Crystal record: Sm3Mn4Sn4 (Immm)

The starting structure is Materials Project mp-1102165.

VASP relaxed the atoms and the lattice in PBE, with PBE PAW potentials (Mn_pv, Sn_d, Sm_3), a 520 eV cutoff, Gaussian smearing of 0.1 eV and 6×4×2 k-points along the computed cell's own vectors. The spins are collinear and spin–orbit coupling is left out, so no moment has an orbital part. An atom's moment is the part within a sphere round it, so the atoms' moments needn't add up to the cell's. In a test, such moments on V to Ni lay typically 0.2 to 0.4 μB from measured ordered moments. In a test, a search of spin orders like the one below ended with antiparallel spins for three in four known antiferromagnets, and with parallel ones for seven in eight ferromagnets.

Computing times, on virtual CPUs of a shared Intel Xeon server
Method | k-points | Work | Runs | Total CPU time
PBE (VASP) | 6×4×2 | 1 cell of 22 atoms, relaxed | 11 | 19 h
A total includes any relaxation, mostly from another method's geometry, and further runs for band edges, spin states, other properties or references, whose cells and meshes can differ.

The 4f electrons of Sm are frozen in the core, as in Sm³⁺, so no computed moment includes theirs. By Hund's rules the free ion has 0.71 μB, from spin and orbit together, and a crystal's field can lower that. The PBE formation energy is against the pure elements, each relaxed by the same method, and has no fitted corrections. In a test on known compounds, such values lay typically 0.05 eV per atom from measured enthalpies, and over 0.18 in one case of ten. It doesn't show whether the crystal is stable against other compounds.

Net spin moment of the 22-atom cell, without the 4f electrons of Sm: PBE gives 0.00 μB
Formation energy: PBE gives −0.289 eV/atom
Volume: PBE gives 22.73 Å³ per atom

In PBE the state given has antiparallel spins that cancel, and no gap or one of under 0.1 eV. Its spins started with sizes of 4 μB on Mn. The cell was doubled to hold this order. The crystal was first relaxed from a start with parallel spins, and two other patterns of signs were then tried at that geometry. The lower lay 10 meV per atom of Mn below the first state, so it was relaxed in its turn and is the one given. The first had parallel spins, with a net moment of 29.22 μB for this cell. An order that wasn't tried may lie lower. The relaxation kept the symmetry of the atoms and their starting spins. Any distortions of under 0.02 Å were then averaged out.

The crystal is orthorhombic (Immm). Its 22-atom cell in POSCAR format:
Sm3Mn4Sn4
1.0
-4.5891 0 0
0 7.3593 0
0 0 -14.8035
Mn Sn Sm
8 8 6
Direct
0 0.8237 0.3263
0 0.1763 0.3263
0.5 0.3237 0.1737
0.5 0.6763 0.1737
0.5 0.3237 0.8263
0.5 0.6763 0.8263
0 0.8237 0.6737
0 0.1763 0.6737
0 0.5 0.2237
0.5 0 0.2763
0.5 0.7947 0
0.5 0.2053 0
0.5 0 0.7237
0 0.5 0.7763
0 0.2947 0.5
0 0.7053 0.5
0 0.5 0
0 0 0.1235
0.5 0.5 0.3765
0.5 0 0.5
0.5 0.5 0.6235
0 0 0.8765

Spin moments in μB, without the 4f electrons of Sm, in the same order of atoms:
PBE: 3.38 −3.38 3.38 −3.38 −3.38 3.38 −3.38 3.38 0.00 0.00 0.00 0.00 0.00 0.00 0.00 0.00 0.00 0.00 0.00 0.00 0.00 0.00